Crystal record: NpNi2Pb2 (I4/mmm)

This crystal was built from NpNi2Ge2 (I4/mmm) by replacing Ge by Pb.

Our DFT code relaxed the cell in PBEsol, with our DFT code's soft PAW datasets, plane waves to 420 eV, Gaussian smearing of 0.1 eV. That geometry also served for the hybrid HSE06 (our DFT code).

Computing times, on virtual CPUs of a shared AMD EPYC server
Method | k-points | One run
PBEsol (our DFT code) | 9×9×4 | 84 s on 4 CPUs
HLE17 (VASP) | 9×9×4 | not given
r2SCAN (VASP) | 9×9×4 | not given
HSE06 (our DFT code) | 9×9×4 | 8.5 min on 16 CPUs
One run is the wall time to compute the 10-atom cell from scratch, at fixed geometry with those k-points, plus any analysis of its bands, orbitals and charges, which differs between methods.

A machine-learned potential finds that this structure, once disturbed, distorts and gains at least 148 meV per atom. In compounds of U, Np and Pu the orbital moment opposes the spin and is usually the larger, so a spin moment doesn't compare with a measured moment. Several 5f metals to which DFT gives moments, such as δ-Pu and UAl2, really have no magnetic order. Spin-orbit coupling is strong in a 5f shell, and a method leaves it out unless its name or settings say otherwise. Spin-orbit coupling splits 5f bands by about 1 eV, so the gaps, masses and densities of states of a method without it are rough. PBEsol: Without a Hubbard U, the 5f levels lie too near the Fermi level, and PBEsol's volumes for magnetic 5f compounds are typically 4 to 5% below the measured ones. HSE06: A partly filled 5f shell can settle in one of several states, which need not be the lowest, nor the same in every cell. HSE06 tends to make a metal's bands too wide and its moments too large, so a GGA is often nearer to measurement. The density of states is a broadened average over interpolated bands, and can be 20% or more from the value at the Fermi level itself. The spins were started antiparallel, and another order may lie lower.

Property | Method and value
Formation energy (eV/atom) | PBEsol gives 0.378
Spin moment per atom (μB) | PBEsol gives 0.00, HSE06 gives 0.01
Volume per atom (Å³) | PBEsol gives 20.60
Density of states within 0.4 eV of E_F (states/eV per atom) | PBEsol gives 2.12, HSE06 gives 0.68

It has no band gap in PBEsol, and the states at the Fermi level are mainly Np f. It has none in HSE06 either. r2SCAN in the program VASP disagrees on the formation energy, giving 0.030 eV/atom.

At 0 K, the machine-learned potential PET-OMat-S finds it unstable, with imaginary vibration at the zone centre (down to 64i cm⁻¹). In PBEsol it is unstable against its elements.

data_NpNi2Pb2
_symmetry_space_group_name_H-M 'I4/mmm'
_symmetry_Int_Tables_number 139
_cell_length_a 4.4
_cell_length_b 4.4
_cell_length_c 10.64
_cell_angle_alpha 90
_cell_angle_beta 90
_cell_angle_gamma 90
loop_
_atom_site_label
_atom_site_fract_x
_atom_site_fract_y
_atom_site_fract_z
Ni1 0 0.5 0.25
Pb1 0 0 0.3647
Np1 0 0 0